NbNiSi2 (I-4m2)

This crystal was derived from NbNiAl2 (I-4m2; itself made from NbAl3 by substitution) by replacing Al by Si.

Method
Quantum ESPRESSO relaxed the cell in PBE, with GBRV 1.5 ultrasoft PBE pseudopotentials, cutoffs of 45 Ry for the orbitals and 360 Ry for the density, and Gaussian smearing of 0.1 eV. A copy was also relaxed with the machine-learned potential PET-OMat-S and PBEsol (VASP).

Computing times, on virtual CPUs of a shared server
Method | k-points | One run
PBE (Quantum ESPRESSO) | 13×13×13 | 2.3 min on 6 CPUs
PBEsol (VASP) | 13×13×13 | not given
PET-OMat-S | n/a | under 1 s on 1 CPU
One run is the wall time to compute the 4-atom cell from scratch, at fixed geometry with those k-points, plus any analysis of its bands, orbitals and charges, which differs between methods.

A machine-learned potential finds that this structure, once disturbed, distorts and gains at least 49 meV per atom. The density of states is a broadened average over interpolated bands, and can be 20% or more from the value at the Fermi level itself. The properties listed below are for a state with no moment on Ni. The Fermi velocity is from interpolated bands, which at times puts it 10 to 20% too low.

Structure
The crystal is tetragonal, I-4m2 (No. 119), with a = 3.559 Å, c = 8.597 Å. Its sites are Si 2b (0, 0, 1/2), 2d (1/2, 0, 1/4); Ni 2c (0, 1/2, 1/4); Nb 2a (0, 0, 0).

Stability
At 0 K, PET-OMat-S finds it unstable, with imaginary vibration at the zone centre (down to 154i cm⁻¹).

Properties
Method | Formation energy (eV/atom) | Volume per atom (Å³) | Density of states at E_F (states/eV per atom) | Mean Fermi velocity (10⁵ m/s)
PBE | −0.400 | 13.61 | 0.41 | 4.2
PET-OMat-S | −0.367 | 13.60 | n/a | n/a
PBEsol | −0.480 | 13.29 | 0.40 | 4.2

It has no band gap in PBE, and the states at the Fermi level are mainly Nb d and Ni d.